Tetragonal Mn6Zn2CSe from first principles

The starting structure is that of Mn3ZnN (Pm-3m), with N replaced by equal parts of C and Se in one ordered arrangement.

The geometry is from PBEsol (VASP, 520 eV cutoff) under symmetry constraints. Values from the machine-learned potential MACE-MPA-0 follow a separate relaxation.

Computing times, on virtual CPUs of a shared server
Method | k-points | One run
PBEsol (VASP) | 8×8×4 | 8.6 min on 8 CPUs
MACE-MPA-0 | n/a | under 1 s on 1 CPU
One run is the wall time to compute the 10-atom cell from scratch, at fixed geometry with those k-points, plus any analysis of its bands, orbitals and charges, which differs between methods.

A machine-learned potential finds that this structure, once disturbed, distorts and gains at least 311 meV per atom. The density of states is a broadened average over interpolated bands, and can be 20% or more from the value at the Fermi level itself. The formation energy's elemental references include diamond-cubic C and antiferromagnetic fcc Mn. The spins were started parallel, and another order may lie lower.

{"space_group": "P4/mmm (No. 123)", "abc_angstrom": [4.125, 4.125, 7.963], "angles": [90, 90, 90], "sites": [["C", "1d", 0.5, 0.5, 0.5], ["Mn", "2f", 0, 0.5, 0], ["Mn", "2h", 0.5, 0.5, 0.2773], ["Mn", "2e", 0, 0.5, 0.5], ["Zn", "2g", 0, 0, 0.2497], ["Se", "1c", 0.5, 0.5, 0]]}

Property | Method and value
Formation energy (eV/atom) | PBEsol gives 0.461, MACE-MPA-0 gives 0.358
Spin moment per atom (μB) | PBEsol gives 1.20
Volume per atom (Å³) | PBEsol gives 13.55, MACE-MPA-0 gives 14.34
Bulk modulus (GPa) | MACE-MPA-0 gives 96
Density of states at E_F (states/eV per atom) | PBEsol gives 0.85

It has no band gap in PBEsol, and the states at the Fermi level are mainly Mn d. In GPAW, PBEsol gives a formation energy of 0.506 eV/atom.

At 0 K, MACE-MPA-0 finds it unstable, with imaginary vibration at the zone centre (down to 159i cm⁻¹). In PBEsol it is unstable against its elements.